Relaxed structures from a DFT study of Rh on In's site in In2O3 (Ia-3)

They can include metastable forms and reference structures, such as a clean host or a free molecule. Learned potentials proposed many of the starting structures, and made any amorphous part.

A periodic cell (In31O48Rh), relaxed in r2SCAN:
80
Lattice="0 0 -10.1568 0 10.1568 0 10.1568 0 0" pbc="T T T"
In 7.639 2.172 -10.137
In 2.514 2.865 -10.148
O 8.817 8.858 -9.256
O 3.662 1.346 -9.203
O 6.511 3.735 -9.187
O 1.432 6.425 -9.194
O 9.253 1.338 -8.861
O 0.955 3.663 -8.813
O 6.052 6.518 -8.825
O 4.079 8.734 -8.818
O 1.297 9.253 -8.82
O 6.425 0.965 -8.726
O 3.731 4.107 -8.734
O 8.814 6.077 -8.737
In 5.082 2.542 -7.963
In 0.021 7.64 -7.987
In 2.865 0.011 -7.643
In 2.195 5.082 -7.617
In 7.276 5.089 -7.624
In 7.983 10.134 -7.642
In 0.009 2.516 -7.294
In 5.067 7.621 -7.28
O 1.345 0.956 -6.496
O 8.821 4.104 -6.521
O 3.735 6.049 -6.502
O 6.42 9.184 -6.515
O 4.107 1.425 -6.427
O 6.048 3.657 -6.422
O 0.971 6.512 -6.425
O 9.19 8.723 -6.428
O 8.734 1.341 -6.079
O 1.424 3.732 -6.051
O 6.498 6.42 -6.052
O 3.637 8.822 -6.055
In 5.077 0 -5.081
In 2.541 2.196 -5.076
In 7.62 2.878 -5.092
In 5.077 5.078 -5.081
In 10.155 5.079 -5.081
In 2.534 7.277 -5.07
In 7.612 7.961 -5.085
In 10.156 10.156 -5.081
O 6.518 1.334 -4.106
O 3.656 3.736 -4.11
O 8.73 6.424 -4.111
O 1.421 8.815 -4.082
O 0.964 1.433 -3.734
O 9.183 3.644 -3.738
O 6.419 4.107 -3.66
O 4.106 6.5 -3.739
O 6.048 8.732 -3.735
O 8.809 9.2 -3.666
O 3.734 0.972 -3.646
O 1.333 6.052 -3.641
In 5.088 2.535 -2.882
In 10.145 7.64 -2.868
In 2.171 0.022 -2.52
In 2.877 5.068 -2.538
In 7.96 5.074 -2.545
In 7.29 10.146 -2.518
In 10.133 2.517 -2.176
In 5.073 7.614 -2.198
O 1.34 4.08 -1.425
O 6.423 6.048 -1.428
O 3.729 9.191 -1.436
O 8.858 0.903 -1.341
O 6.076 1.422 -1.344
O 4.103 3.638 -1.337
O 9.199 6.493 -1.349
O 0.902 8.817 -1.301
O 8.722 3.73 -0.968
O 3.643 6.422 -0.975
O 6.492 8.81 -0.959
O 1.337 1.298 -0.906
In 5.077 0 -0.003
In 5.077 5.078 -0.003
In 10.155 5.078 -0.003
In 7.64 7.291 -0.014
In 2.516 7.984 -0.024
Rh -0.001 10.155 -0.003

A periodic cell (In31O48Rh, charge +2, atomic moments summing to 2 μB), relaxed in r2SCAN:
80
Lattice="0 0 -10.1568 0 10.1568 0 10.1568 0 0" pbc="T T T"
In 7.607 2.198 -10.143
In 2.541 2.893 -10.123
O 8.845 8.902 -9.327
O 3.674 1.351 -9.207
O 6.517 3.744 -9.185
O 1.419 6.47 -9.189
O 9.322 1.308 -8.902
O 1.253 9.325 -8.85
O 0.951 3.677 -8.807
O 8.807 6.109 -8.753
O 6.045 6.53 -8.831
O 4.045 8.75 -8.811
O 6.466 0.97 -8.739
O 3.734 4.12 -8.724
In 5.087 2.561 -7.952
In 0.012 7.609 -7.961
In 2.892 0.036 -7.616
In 2.205 5.088 -7.598
In 7.273 5.104 -7.617
In 7.957 10.143 -7.611
In 0.034 2.543 -7.267
In 5.052 7.614 -7.277
O 1.35 0.952 -6.483
O 8.827 4.111 -6.532
O 3.731 6.055 -6.494
O 9.185 8.736 -6.471
O 6.411 9.183 -6.521
O 4.119 1.435 -6.424
O 6.054 3.666 -6.427
O 0.973 6.518 -6.416
O 8.749 1.348 -6.111
O 6.49 6.424 -6.058
O 1.434 3.734 -6.039
O 3.626 8.828 -6.049
In 5.077 0 -5.081
In 10.155 -0.001 -5.081
In 2.561 2.206 -5.07
In 7.613 2.882 -5.107
In 5.077 5.078 -5.081
In 10.155 5.078 -5.081
In 2.541 7.274 -5.055
In 7.593 7.95 -5.091
O 6.529 1.328 -4.113
O 3.664 3.732 -4.103
O 8.72 6.422 -4.123
O 1.405 8.808 -4.051
O 0.969 1.419 -3.69
O 9.182 3.638 -3.747
O 6.423 4.101 -3.669
O 4.1 6.491 -3.735
O 6.035 8.721 -3.737
O 8.804 9.204 -3.678
O 3.742 0.973 -3.64
O 1.327 6.045 -3.63
In 5.103 2.542 -2.885
In 10.12 7.613 -2.895
In 7.949 5.068 -2.565
In 2.197 0.013 -2.55
In 2.881 5.053 -2.545
In 7.262 10.12 -2.545
In 10.143 2.548 -2.201
In 5.068 7.595 -2.209
O 6.109 1.407 -1.351
O 1.347 4.047 -1.409
O 6.421 6.036 -1.438
O 9.203 6.479 -1.354
O 3.689 9.186 -1.423
O 8.902 0.831 -1.31
O 4.109 3.626 -1.331
O 0.832 8.847 -1.26
O 8.736 3.686 -0.973
O 3.637 6.412 -0.976
O 6.481 8.805 -0.955
O 1.309 1.254 -0.834
In 5.077 0 -0.003
In 5.077 5.078 -0.003
In 10.156 5.079 -0.003
In 7.613 7.263 -0.039
In 2.546 7.959 -0.018
Rh -0.001 10.156 -0.003

A periodic cell (In31O48Rh, charge +4), relaxed in r2SCAN:
80
Lattice="0 0 -10.1568 0 10.1568 0 10.1568 0 0" pbc="T T T"
Rh 0.007 0.007 -10.151
In 5.085 0.006 -10.151
In 0.006 5.085 -10.151
In 5.084 5.085 -10.151
In 7.613 2.203 -10.14
In 2.551 2.903 -10.112
O 8.855 8.921 -9.341
O 3.692 1.362 -9.195
O 6.527 3.746 -9.179
O 1.426 6.492 -9.177
O 9.354 1.314 -8.909
O 0.962 3.693 -8.795
O 6.053 6.533 -8.825
O 4.049 8.761 -8.805
O 1.246 9.355 -8.841
O 6.491 0.981 -8.729
O 3.741 4.129 -8.714
O 8.817 6.12 -8.749
In 0.016 7.612 -7.953
In 5.093 2.576 -7.936
In 2.902 0.045 -7.605
In 2.22 5.094 -7.581
In 7.286 5.113 -7.609
In 7.966 10.153 -7.599
In 0.044 2.552 -7.255
In 5.055 7.621 -7.276
O 1.361 0.962 -6.465
O 8.837 4.116 -6.521
O 3.737 6.067 -6.481
O 9.188 8.741 -6.478
O 6.423 9.19 -6.515
O 4.129 1.442 -6.415
O 6.067 3.676 -6.42
O 0.978 6.526 -6.411
O 8.761 1.352 -6.107
O 6.492 6.432 -6.055
O 1.442 3.742 -6.028
O 3.636 8.837 -6.041
In 0.006 0.006 -5.072
In 5.085 0.006 -5.072
In 2.576 2.221 -5.064
In 7.62 2.882 -5.101
In 0.006 5.085 -5.073
In 5.084 5.085 -5.072
In 7.592 7.948 -5.08
In 2.548 7.287 -5.044
O 6.532 1.331 -4.103
O 3.675 3.737 -4.09
O 8.726 6.427 -4.118
O 1.407 8.817 -4.038
O 0.981 1.428 -3.666
O 9.19 3.642 -3.735
O 6.432 4.101 -3.664
O 4.101 6.493 -3.725
O 6.039 8.727 -3.73
O 8.806 9.207 -3.679
O 3.746 0.978 -3.63
O 1.331 6.053 -3.624
In 5.113 2.548 -2.87
In 10.123 7.618 -2.89
In 7.948 5.076 -2.565
In 2.202 0.016 -2.545
In 2.881 5.056 -2.536
In 7.266 10.123 -2.539
In 10.153 2.558 -2.192
In 5.076 7.593 -2.209
O 1.351 4.05 -1.396
O 6.426 6.04 -1.431
O 9.207 6.477 -1.351
O 3.678 9.188 -1.416
O 8.922 0.815 -1.303
O 6.12 1.408 -1.34
O 4.115 3.636 -1.32
O 0.816 8.854 -1.237
O 8.742 3.678 -0.968
O 3.642 6.422 -0.967
O 6.477 8.806 -0.949
O 1.316 1.249 -0.804
In 7.617 7.266 -0.033
In 2.556 7.966 -0.005

A periodic cell (In31O48Rh, charge +4, atomic moments summing to 3.7 μB), relaxed in r2SCAN:
80
Lattice="0 0 -10.1568 0 10.1568 0 10.1568 0 0" pbc="T T T"
In 7.601 2.204 -10.146
In 2.545 2.9 -10.117
O 8.853 8.917 -9.356
O 3.682 1.357 -9.205
O 6.516 3.745 -9.179
O 1.416 6.484 -9.186
O 9.351 1.303 -8.92
O 1.238 9.353 -8.856
O 0.954 3.683 -8.801
O 8.808 6.117 -8.759
O 6.045 6.528 -8.832
O 4.038 8.757 -8.812
O 6.482 0.974 -8.741
O 3.733 4.127 -8.721
In 0.012 7.602 -7.955
In 5.088 2.568 -7.948
In 2.899 0.041 -7.613
In 2.209 5.089 -7.591
In 7.283 5.109 -7.62
In 7.951 10.144 -7.605
In 0.04 2.546 -7.26
In 5.046 7.617 -7.286
O 1.357 0.955 -6.476
O 8.829 4.111 -6.531
O 3.732 6.059 -6.484
O 9.182 8.739 -6.487
O 6.411 9.176 -6.52
O 4.127 1.437 -6.425
O 6.059 3.675 -6.427
O 0.979 6.517 -6.415
O 8.755 1.347 -6.12
O 6.48 6.423 -6.061
O 1.436 3.734 -6.031
O 3.627 8.83 -6.049
In 5.077 0 -5.081
In 10.155 -0.001 -5.081
In 2.567 2.21 -5.07
In 7.617 2.873 -5.111
In -0.001 5.078 -5.081
In 5.077 5.078 -5.081
In 2.538 7.283 -5.05
In 7.587 7.946 -5.092
O 6.527 1.326 -4.113
O 3.674 3.732 -4.101
O 8.719 6.422 -4.131
O 1.398 8.809 -4.042
O 0.972 1.417 -3.675
O 9.175 3.639 -3.747
O 6.423 4.097 -3.678
O 4.096 6.481 -3.735
O 6.027 8.719 -3.737
O 8.797 9.201 -3.686
O 3.743 0.98 -3.641
O 1.325 6.046 -3.631
In 5.108 2.539 -2.876
In 10.114 7.61 -2.902
In 2.202 0.012 -2.557
In 7.945 5.068 -2.571
In 2.872 5.047 -2.542
In 7.255 10.115 -2.549
In 10.143 2.554 -2.207
In 5.066 7.588 -2.213
O 6.116 1.4 -1.35
O 1.347 4.039 -1.403
O 6.421 6.029 -1.44
O 9.201 6.473 -1.36
O 3.672 9.183 -1.421
O 8.916 0.803 -1.306
O 4.109 3.628 -1.329
O 0.804 8.853 -1.242
O 8.738 3.672 -0.976
O 3.638 6.411 -0.983
O 6.472 8.799 -0.957
O 1.301 1.239 -0.806
In 5.077 0 -0.003
Rh 10.155 0 -0.003
In 5.077 5.078 -0.003
In 10.155 5.078 -0.003
In 7.609 7.257 -0.044
In 2.553 7.952 -0.015

A periodic cell (In31O48Rh, charge +1, atomic moments summing to 1 μB), relaxed in r2SCAN:
80
Lattice="0 0 -10.1568 0 10.1568 0 10.1568 0 0" pbc="T T T"
In 7.625 2.182 -10.134
In 2.527 2.88 -10.137
O 8.833 8.91 -9.322
O 3.66 1.348 -9.213
O 6.517 3.743 -9.191
O 1.423 6.45 -9.193
O 9.268 1.335 -8.87
O 1.284 9.297 -8.868
O 0.954 3.673 -8.815
O 8.811 6.105 -8.751
O 6.05 6.527 -8.836
O 4.057 8.742 -8.82
O 6.427 0.969 -8.734
O 3.733 4.114 -8.734
In 5.082 2.552 -7.963
In 0.024 7.623 -7.983
In 2.88 0.023 -7.633
In 2.199 5.085 -7.611
In 7.275 5.098 -7.626
In 7.969 10.154 -7.635
In 0.018 2.527 -7.287
In 5.06 7.619 -7.286
O 1.349 0.952 -6.491
O 8.823 4.109 -6.533
O 3.735 6.051 -6.505
O 9.193 8.731 -6.474
O 6.421 9.184 -6.525
O 4.111 1.429 -6.43
O 6.051 3.66 -6.43
O 0.973 6.514 -6.425
O 8.743 1.344 -6.088
O 6.494 6.421 -6.062
O 3.634 8.824 -6.058
O 1.427 3.729 -6.049
In 2.548 2.197 -5.074
In 7.615 2.88 -5.104
In -0.001 5.076 -5.087
In 5.077 5.075 -5.087
In 2.54 7.273 -5.069
In 7.607 7.955 -5.101
In 0 10.153 -5.088
In 5.078 10.154 -5.087
O 6.521 1.328 -4.115
O 3.661 3.73 -4.111
O 8.727 6.424 -4.124
O 1.413 8.808 -4.085
O 0.963 1.42 -3.699
O 9.183 3.638 -3.749
O 6.42 4.101 -3.669
O 4.104 6.491 -3.744
O 6.045 8.722 -3.744
O 8.807 9.2 -3.682
O 3.734 0.968 -3.648
O 1.332 6.043 -3.64
In 5.095 2.533 -2.886
In 10.138 7.624 -2.887
In 7.956 5.067 -2.562
In 2.881 5.055 -2.547
In 7.275 10.129 -2.54
In 2.187 10.154 -2.539
In 10.132 2.528 -2.191
In 5.073 7.599 -2.211
O 6.1 1.411 -1.353
O 1.345 4.047 -1.422
O 6.423 6.038 -1.44
O 9.201 6.48 -1.359
O 3.73 9.183 -1.44
O 8.871 0.855 -1.305
O 4.106 3.625 -1.337
O 0.889 8.817 -1.303
O 8.733 3.703 -0.98
O 3.639 6.409 -0.982
O 6.496 8.804 -0.96
O 1.322 1.242 -0.851
In 0 5.077 -0.009
In 5.078 5.076 -0.009
In 7.628 7.272 -0.037
In 2.531 7.971 -0.039
Rh -0.001 10.154 -0.009
In 5.078 10.155 -0.009

A periodic cell (In31O48Rh, charge +3, atomic moments summing to 2.8 μB), relaxed in r2SCAN:
80
Lattice="0 0 -10.1568 0 10.1568 0 10.1568 0 0" pbc="T T T"
In 7.597 2.206 -10.152
In 2.55 2.902 -10.12
O 8.85 8.913 -9.345
O 3.679 1.353 -9.208
O 6.518 3.744 -9.187
O 1.415 6.482 -9.185
O 9.353 1.301 -8.92
O 1.242 9.343 -8.854
O 0.949 3.678 -8.805
O 8.807 6.114 -8.758
O 6.043 6.53 -8.832
O 4.042 8.756 -8.81
O 6.485 0.975 -8.745
O 3.731 4.124 -8.722
In 0.008 7.601 -7.954
In 5.087 2.571 -7.948
In 2.902 0.039 -7.608
In 2.21 5.088 -7.587
In 7.274 5.106 -7.615
In 7.949 10.144 -7.603
In 0.039 2.552 -7.254
In 5.048 7.611 -7.277
O 1.353 0.952 -6.479
O 8.829 4.113 -6.532
O 3.73 6.057 -6.49
O 9.181 8.74 -6.484
O 6.41 9.184 -6.522
O 4.124 1.437 -6.426
O 6.057 3.667 -6.428
O 0.971 6.52 -6.415
O 8.755 1.348 -6.121
O 6.487 6.425 -6.06
O 1.437 3.734 -6.035
O 3.624 8.829 -6.046
In 5.077 -0.001 -5.081
In 10.155 -0.001 -5.081
In 2.571 2.211 -5.071
In 7.612 2.882 -5.11
In 5.077 5.078 -5.081
In 10.155 5.078 -5.081
In 2.543 7.274 -5.052
In 7.582 7.945 -5.09
O 6.53 1.326 -4.116
O 3.667 3.731 -4.101
O 8.717 6.423 -4.128
O 1.399 8.807 -4.04
O 0.973 1.416 -3.678
O 9.184 3.636 -3.747
O 6.425 4.099 -3.671
O 4.098 6.488 -3.734
O 6.03 8.719 -3.735
O 8.802 9.204 -3.683
O 3.744 0.973 -3.64
O 1.325 6.043 -3.63
In 5.106 2.545 -2.886
In 10.115 7.604 -2.907
In 2.205 0.012 -2.559
In 7.945 5.069 -2.575
In 7.253 10.117 -2.554
In 2.881 5.05 -2.547
In 10.146 2.556 -2.207
In 5.067 7.585 -2.213
O 6.112 1.4 -1.353
O 1.348 4.042 -1.403
O 6.423 6.032 -1.44
O 9.205 6.478 -1.356
O 3.669 9.181 -1.417
O 8.912 0.813 -1.308
O 4.111 3.626 -1.329
O 0.802 8.855 -1.241
O 8.739 3.675 -0.976
O 3.636 6.412 -0.974
O 6.475 8.803 -0.954
O 1.304 1.244 -0.817
In 5.077 0 -0.003
Rh 10.155 0 -0.003
In 5.077 5.078 -0.003
In 10.156 5.078 -0.003
In 7.604 7.254 -0.041
In 2.557 7.95 -0.009

A periodic cell (In31O48Rh), relaxed in r2SCAN:
80
Lattice="0 0 -10.1568 0 10.1568 0 10.1568 0 0" pbc="T T T"
In 0.046 0.018 -10.131
In 7.617 7.292 -10.146
In 2.562 7.986 -10.132
O 3.528 1.328 -9.164
O 6.493 3.741 -9.189
O 1.427 6.427 -9.192
O 8.775 8.825 -9.188
O 9.197 1.425 -8.812
O 0.951 3.674 -8.82
O 6.016 6.53 -8.82
O 6.422 0.983 -8.742
O 3.731 4.106 -8.737
O 8.802 6.063 -8.727
O 4.116 8.875 -8.737
O 1.445 9.198 -8.689
In 5.052 2.522 -7.973
In 0.033 7.631 -7.96
In 7.962 -0.001 -7.62
In 2.188 5.078 -7.621
In 7.261 5.078 -7.62
Rh 2.943 10.155 -7.618
In 0.033 2.524 -7.28
In 5.051 7.634 -7.268
O 1.445 0.958 -6.549
O 4.115 1.284 -6.502
O 8.802 4.093 -6.514
O 3.732 6.049 -6.502
O 6.42 9.172 -6.498
O 6.017 3.626 -6.42
O 0.951 6.481 -6.42
O 9.195 8.73 -6.428
O 8.775 1.33 -6.052
O 6.493 6.415 -6.051
O 3.526 8.827 -6.077
O 1.429 3.729 -6.049
In 2.562 2.169 -5.107
In 7.618 2.864 -5.093
In 5.075 5.078 -5.08
In 10.144 5.062 -5.082
In 2.507 7.258 -5.079
In 7.628 7.955 -5.083
In 0.046 10.137 -5.109
In 5.061 10.115 -5.081
O 6.497 1.328 -4.126
O 3.654 3.724 -4.127
O 8.729 6.415 -4.109
O 1.419 8.803 -4.084
O 0.976 1.421 -3.764
O 3.744 0.959 -3.665
O 9.175 3.645 -3.743
O 6.419 4.105 -3.663
O 1.326 6.036 -3.651
O 4.101 6.501 -3.735
O 6.044 8.716 -3.738
O 8.819 9.19 -3.666
In 5.079 2.538 -2.895
In 10.151 7.621 -2.869
In 7.281 -0.001 -2.542
In 2.874 5.078 -2.542
In 7.954 5.078 -2.542
In 2.194 10.156 -2.541
In 10.15 2.533 -2.214
In 5.078 7.617 -2.188
O 8.819 0.964 -1.417
O 1.326 4.118 -1.432
O 6.419 6.051 -1.421
O 3.744 9.196 -1.418
O 6.045 1.438 -1.345
O 4.101 3.654 -1.349
O 9.175 6.511 -1.34
O 0.976 8.733 -1.318
O 1.419 1.351 -0.998
O 8.729 3.741 -0.975
O 3.654 6.432 -0.957
O 6.497 8.828 -0.958
In 5.061 0.042 -0.002
In 7.629 2.201 0.001
In 2.507 2.898 -0.004
In 5.075 5.077 -0.004
In 10.144 5.093 -0.002

A periodic cell (In31O48Rh, charge +2), relaxed in r2SCAN:
80
Lattice="0 0 -10.1568 0 10.1568 0 10.1568 0 0" pbc="T T T"
In 2.494 2.907 -10.151
O 6.49 3.732 -9.176
O 1.417 6.464 -9.172
O 8.798 8.816 -9.183
O 3.499 1.199 -9.021
O 9.19 1.418 -8.819
O 0.955 3.683 -8.818
O 6.016 6.518 -8.841
O 6.4 0.974 -8.732
O 3.727 4.041 -8.725
O 8.796 6.049 -8.73
O 4.066 8.859 -8.73
O 1.466 9.25 -8.646
In 5.098 2.534 -7.932
In 10.137 7.591 -7.936
In 7.968 -0.001 -7.618
In 2.194 5.079 -7.618
In 7.26 5.077 -7.619
Rh 2.874 10.156 -7.617
In 10.137 2.565 -7.298
In 5.096 7.622 -7.305
O 1.468 0.907 -6.592
O 4.066 1.294 -6.509
O 8.795 4.106 -6.506
O 3.728 6.113 -6.509
O 6.399 9.18 -6.504
O 6.016 3.636 -6.393
O 0.956 6.472 -6.419
O 9.189 8.738 -6.416
O 3.494 8.955 -6.214
O 8.799 1.338 -6.053
O 1.418 3.692 -6.064
O 6.49 6.423 -6.061
In 5.11 0.013 -5.076
In 2.559 2.193 -5.076
In 7.631 2.882 -5.074
In 5.082 5.099 -5.064
In 10.142 5.059 -5.073
In 2.493 7.249 -5.085
In 7.619 7.945 -5.07
In 0.001 10.134 -5.063
O 6.519 1.343 -4.116
O 3.658 3.743 -4.118
O 8.733 6.414 -4.109
O 1.458 8.811 -4.111
O 0.987 1.403 -3.763
O 4.085 6.537 -3.755
O 3.758 0.966 -3.682
O 9.19 3.644 -3.74
O 6.419 4.114 -3.653
O 1.329 6.038 -3.656
O 6.033 8.732 -3.749
O 8.823 9.174 -3.646
In 5.092 2.55 -2.883
In 0.001 7.61 -2.868
In 2.228 0 -2.54
In 7.282 -0.001 -2.539
In 2.87 5.077 -2.54
In 7.962 5.077 -2.54
In 0 2.545 -2.212
In 5.09 7.606 -2.195
O 8.824 0.979 -1.432
O 1.329 4.117 -1.424
O 6.419 6.042 -1.427
O 3.758 9.19 -1.399
O 6.034 1.422 -1.33
O 4.085 3.619 -1.325
O 9.19 6.513 -1.339
O 0.987 8.752 -1.317
O 1.458 1.346 -0.966
O 8.733 3.742 -0.971
O 3.658 6.41 -0.963
O 6.519 8.812 -0.962
In 0.002 0.021 -0.015
In 7.619 2.211 -0.01
In 5.084 5.055 -0.015
In 10.142 5.096 -0.006
In 7.629 7.272 -0.003
In 2.56 7.96 -0.005
In 5.109 10.143 -0.003

A periodic cell (In31O48Rh, charge +2, atomic moments summing to 1.9 μB), relaxed in r2SCAN:
80
Lattice="0 0 -10.1568 0 10.1568 0 10.1568 0 0" pbc="T T T"
O 6.495 3.734 -9.179
O 1.42 6.464 -9.173
O 8.804 8.819 -9.183
O 3.418 1.235 -9.04
O 9.192 1.417 -8.819
O 0.952 3.689 -8.821
O 6.018 6.517 -8.842
O 6.392 0.979 -8.735
O 3.73 4.043 -8.728
O 8.797 6.054 -8.73
O 4.101 8.871 -8.725
O 1.501 9.241 -8.655
In 5.099 2.545 -7.942
In 10.146 7.593 -7.939
Rh 2.91 0 -7.62
In 7.966 -0.001 -7.62
In 2.194 5.078 -7.62
In 7.265 5.078 -7.62
In 10.146 2.562 -7.301
In 5.098 7.611 -7.299
O 1.5 0.914 -6.584
O 4.1 1.285 -6.516
O 8.797 4.101 -6.509
O 3.73 6.112 -6.512
O 6.391 9.177 -6.504
O 6.017 3.638 -6.397
O 0.951 6.466 -6.419
O 9.191 8.739 -6.421
O 3.417 8.919 -6.202
O 8.804 1.335 -6.057
O 1.421 3.692 -6.067
O 6.494 6.422 -6.06
In 5.111 0 -5.075
In 2.563 2.195 -5.078
In 7.63 2.878 -5.079
In 5.086 5.101 -5.064
In 10.14 5.056 -5.074
In 2.483 7.241 -5.076
In 7.625 7.944 -5.071
In 0.01 10.133 -5.068
O 6.517 1.34 -4.119
O 3.661 3.739 -4.122
O 8.731 6.413 -4.109
O 1.443 8.808 -4.1
O 0.988 1.41 -3.771
O 4.084 6.531 -3.751
O 6.032 8.727 -3.75
O 3.758 0.953 -3.694
O 9.184 3.642 -3.743
O 6.419 4.111 -3.656
O 1.323 6.033 -3.652
O 8.82 9.177 -3.651
In 5.09 2.549 -2.888
In 10.154 7.611 -2.866
In 2.216 -0.001 -2.542
In 7.284 -0.001 -2.542
In 2.87 5.078 -2.541
In 7.96 5.078 -2.541
In 10.154 2.543 -2.218
In 5.09 7.606 -2.195
O 8.819 0.977 -1.431
O 1.323 4.122 -1.431
O 6.419 6.045 -1.427
O 3.757 9.202 -1.391
O 6.032 1.427 -1.333
O 4.084 3.625 -1.332
O 9.184 6.514 -1.34
O 0.988 8.745 -1.312
O 1.444 1.347 -0.981
O 8.732 3.743 -0.975
O 3.661 6.416 -0.961
O 6.517 8.815 -0.963
In 0.01 0.022 -0.015
In 7.625 2.212 -0.013
In 2.483 2.914 -0.008
In 5.086 5.055 -0.02
In 10.14 5.1 -0.009
In 7.63 7.277 -0.004
In 2.564 7.96 -0.005
In 5.111 10.155 -0.008

A periodic cell (In31O48Rh, charge +4), relaxed in r2SCAN:
80
Lattice="0 0 -10.1568 0 10.1568 0 10.1568 0 0" pbc="T T T"
O 6.498 3.732 -9.174
O 1.416 6.483 -9.165
O 8.81 8.813 -9.18
O 3.408 1.173 -8.996
O 6.031 6.51 -8.852
O 9.184 1.413 -8.827
O 0.955 3.701 -8.821
O 6.38 0.976 -8.734
O 3.731 4.013 -8.722
O 8.8 6.051 -8.732
O 4.075 8.87 -8.718
O 1.489 9.259 -8.637
In 5.117 2.544 -7.922
In 10.126 7.584 -7.92
Rh 2.859 0.001 -7.62
In 7.965 -0.001 -7.62
In 2.203 5.079 -7.619
In 7.267 5.079 -7.619
In 10.126 2.573 -7.316
In 5.115 7.611 -7.321
O 1.483 0.896 -6.6
O 4.071 1.285 -6.525
O 8.8 4.106 -6.507
O 3.731 6.141 -6.516
O 6.38 9.18 -6.509
O 6.027 3.646 -6.388
O 0.958 6.458 -6.418
O 9.18 8.741 -6.412
O 3.408 8.978 -6.247
O 8.809 1.342 -6.059
O 1.417 3.675 -6.071
O 6.494 6.424 -6.066
In 5.13 0.024 -5.08
In 2.565 2.201 -5.072
In 7.634 2.88 -5.077
In 5.09 5.11 -5.063
In 10.142 5.058 -5.074
In 2.482 7.234 -5.075
In 7.617 7.938 -5.066
In 10.144 10.134 -5.052
O 6.523 1.351 -4.116
O 3.665 3.746 -4.121
O 8.738 6.411 -4.107
O 1.463 8.814 -4.119
O 0.995 1.404 -3.763
O 4.078 6.534 -3.756
O 6.031 8.738 -3.757
O 3.762 0.962 -3.702
O 9.188 3.645 -3.742
O 6.419 4.113 -3.651
O 1.324 6.036 -3.652
O 8.824 9.168 -3.64
In 5.096 2.549 -2.881
In 0.001 7.609 -2.861
In 7.283 -0.001 -2.544
In 2.873 5.079 -2.542
In 7.962 5.079 -2.54
In 2.234 10.155 -2.54
In 10.155 2.542 -2.218
In 5.094 7.606 -2.208
O 8.822 0.984 -1.443
O 1.324 4.119 -1.426
O 6.421 6.044 -1.434
O 3.763 9.194 -1.386
O 6.029 1.416 -1.329
O 4.077 3.617 -1.329
O 9.189 6.511 -1.338
O 0.995 8.753 -1.316
O 1.463 1.344 -0.961
O 8.737 3.745 -0.976
O 3.668 6.408 -0.961
O 6.525 8.806 -0.971
In 10.143 0.019 -0.034
In 7.618 2.213 -0.018
In 2.482 2.921 -0.003
In 5.092 5.046 -0.02
In 10.14 5.103 -0.009
In 7.636 7.277 -0.009
In 2.567 7.953 -0.014
In 5.13 10.127 -0.006

A periodic cell (In31O48Rh, charge +4, atomic moments summing to 1.8 μB), relaxed in r2SCAN:
80
Lattice="0 0 -10.1568 0 10.1568 0 10.1568 0 0" pbc="T T T"
O 6.498 3.733 -9.172
O 1.415 6.485 -9.167
O 8.811 8.813 -9.179
O 3.397 1.177 -8.995
O 6.029 6.51 -8.855
O 9.183 1.412 -8.828
O 0.956 3.701 -8.821
O 6.378 0.976 -8.732
O 3.729 4.01 -8.723
O 8.8 6.05 -8.734
O 4.077 8.873 -8.717
O 1.492 9.258 -8.634
In 5.122 2.548 -7.923
In 10.121 7.58 -7.918
Rh 2.864 0.001 -7.62
In 7.965 -0.001 -7.621
In 2.204 5.079 -7.621
In 7.268 5.08 -7.621
In 10.12 2.577 -7.321
In 5.118 7.608 -7.321
O 1.488 0.897 -6.603
O 4.074 1.285 -6.526
O 8.8 4.108 -6.504
O 3.73 6.144 -6.517
O 6.378 9.179 -6.509
O 6.027 3.646 -6.386
O 0.958 6.455 -6.418
O 9.18 8.742 -6.411
O 3.398 8.976 -6.248
O 8.811 1.341 -6.059
O 1.416 3.672 -6.071
O 6.496 6.424 -6.066
In 5.133 0.024 -5.078
In 2.566 2.205 -5.067
In 7.635 2.879 -5.076
In 5.09 5.113 -5.063
In 10.14 5.057 -5.074
In 2.48 7.231 -5.072
In 7.617 7.938 -5.065
In 10.142 10.133 -5.048
O 6.523 1.35 -4.114
O 3.669 3.746 -4.124
O 8.736 6.41 -4.106
O 1.463 8.813 -4.119
O 0.995 1.406 -3.765
O 4.079 6.536 -3.755
O 6.031 8.738 -3.757
O 3.762 0.96 -3.704
O 9.187 3.645 -3.742
O 6.42 4.115 -3.652
O 1.323 6.033 -3.652
O 8.824 9.165 -3.639
In 5.097 2.55 -2.879
In 0 7.608 -2.861
In 2.877 5.077 -2.542
In 7.962 5.076 -2.539
In 2.232 10.156 -2.539
In 7.284 10.155 -2.542
In 0 2.546 -2.215
In 5.095 7.607 -2.206
O 8.823 0.987 -1.444
O 1.325 4.124 -1.431
O 6.42 6.041 -1.433
O 3.761 9.196 -1.383
O 6.03 1.416 -1.329
O 4.08 3.618 -1.329
O 9.186 6.511 -1.34
O 0.995 8.751 -1.314
O 1.463 1.342 -0.96
O 8.736 3.744 -0.976
O 3.671 6.408 -0.961
O 6.526 8.805 -0.97
In 10.141 0.019 -0.035
In 7.617 2.216 -0.017
In 2.479 2.926 -0.011
In 5.093 5.042 -0.02
In 10.138 5.099 -0.011
In 7.636 7.278 -0.008
In 2.568 7.95 -0.017
In 5.135 10.129 -0.009
